Relaxed structures: InGa3Al3Sb7

In InGa3Al3Sb7, every In atom was replaced by B, Sc or Tl. Each began in the structure of InGa3Al3Sb7, and the atoms and the lattice relaxed within its symmetry.

InGa3Al3Sb7 (R3m), relaxed in r2SCAN (VASP):
{"group": "R3m", "cell": {"a": 4.397, "c": 75.361}, "sites": [["Al", "3a", 0, 0, 0.2851], ["Al", "3a", 0, 0, 0.7129], ["Al", "3a", 0, 0, 0.999], ["Ga", "3a", 0, 0, 0.1448], ["Ga", "3a", 0, 0, 0.5715], ["Ga", "3a", 0, 0, 0.8581], ["In", "3a", 0, 0, 0.4286], ["Sb", "3a", 0, 0, 0.1096], ["Sb", "3a", 0, 0, 0.2496], ["Sb", "3a", 0, 0, 0.3911], ["Sb", "3a", 0, 0, 0.5362], ["Sb", "3a", 0, 0, 0.6773], ["Sb", "3a", 0, 0, 0.8228], ["Sb", "3a", 0, 0, 0.9634]]}

InGa3Al3Sb7 (R3m), relaxed in PBEsol (VASP):
{"group": "R3m", "cell": {"a": 4.384, "c": 75.068}, "sites": [["Al", "3a", 0, 0, 0.2851], ["Al", "3a", 0, 0, 0.7129], ["Al", "3a", 0, 0, 0.999], ["Ga", "3a", 0, 0, 0.1448], ["Ga", "3a", 0, 0, 0.5714], ["Ga", "3a", 0, 0, 0.8581], ["In", "3a", 0, 0, 0.4286], ["Sb", "3a", 0, 0, 0.1097], ["Sb", "3a", 0, 0, 0.2495], ["Sb", "3a", 0, 0, 0.3912], ["Sb", "3a", 0, 0, 0.5362], ["Sb", "3a", 0, 0, 0.6773], ["Sb", "3a", 0, 0, 0.8228], ["Sb", "3a", 0, 0, 0.9634]]}

BGa3Al3Sb7 (R3m), relaxed in PBEsol (VASP):
{"group": "R3m", "cell": {"a": 4.256, "c": 73.334}, "sites": [["Al", "3a", 0, 0, 0.0018], ["Al", "3a", 0, 0, 0.2858], ["Al", "3a", 0, 0, 0.7176], ["B", "3a", 0, 0, 0.4286], ["Ga", "3a", 0, 0, 0.1399], ["Ga", "3a", 0, 0, 0.5702], ["Ga", "3a", 0, 0, 0.8551], ["Sb", "3a", 0, 0, 0.1039], ["Sb", "3a", 0, 0, 0.2495], ["Sb", "3a", 0, 0, 0.3973], ["Sb", "3a", 0, 0, 0.5343], ["Sb", "3a", 0, 0, 0.6813], ["Sb", "3a", 0, 0, 0.8191], ["Sb", "3a", 0, 0, 0.9654]]}

ScGa3Al3Sb7 (R3m), relaxed in PBEsol (VASP):
{"group": "R3m", "cell": {"a": 4.357, "c": 76.025}, "sites": [["Al", "3a", 0, 0, 0.2847], ["Al", "3a", 0, 0, 0.7117], ["Al", "3a", 0, 0, 0.9982], ["Ga", "3a", 0, 0, 0.1459], ["Ga", "3a", 0, 0, 0.5715], ["Ga", "3a", 0, 0, 0.8586], ["Sb", "3a", 0, 0, 0.111], ["Sb", "3a", 0, 0, 0.2496], ["Sb", "3a", 0, 0, 0.3904], ["Sb", "3a", 0, 0, 0.5367], ["Sb", "3a", 0, 0, 0.6765], ["Sb", "3a", 0, 0, 0.8238], ["Sb", "3a", 0, 0, 0.963], ["Sc", "3a", 0, 0, 0.4283]]}

TlGa3Al3Sb7 (R3m), relaxed in PBEsol (VASP):
{"group": "R3m", "cell": {"a": 4.398, "c": 75.257}, "sites": [["Al", "3a", 0, 0, 0.2848], ["Al", "3a", 0, 0, 0.7124], ["Al", "3a", 0, 0, 0.9986], ["Ga", "3a", 0, 0, 0.1457], ["Ga", "3a", 0, 0, 0.5715], ["Ga", "3a", 0, 0, 0.8587], ["Sb", "3a", 0, 0, 0.1105], ["Sb", "3a", 0, 0, 0.2494], ["Sb", "3a", 0, 0, 0.3905], ["Sb", "3a", 0, 0, 0.5363], ["Sb", "3a", 0, 0, 0.6768], ["Sb", "3a", 0, 0, 0.8234], ["Sb", "3a", 0, 0, 0.9631], ["Tl", "3a", 0, 0, 0.4283]]}
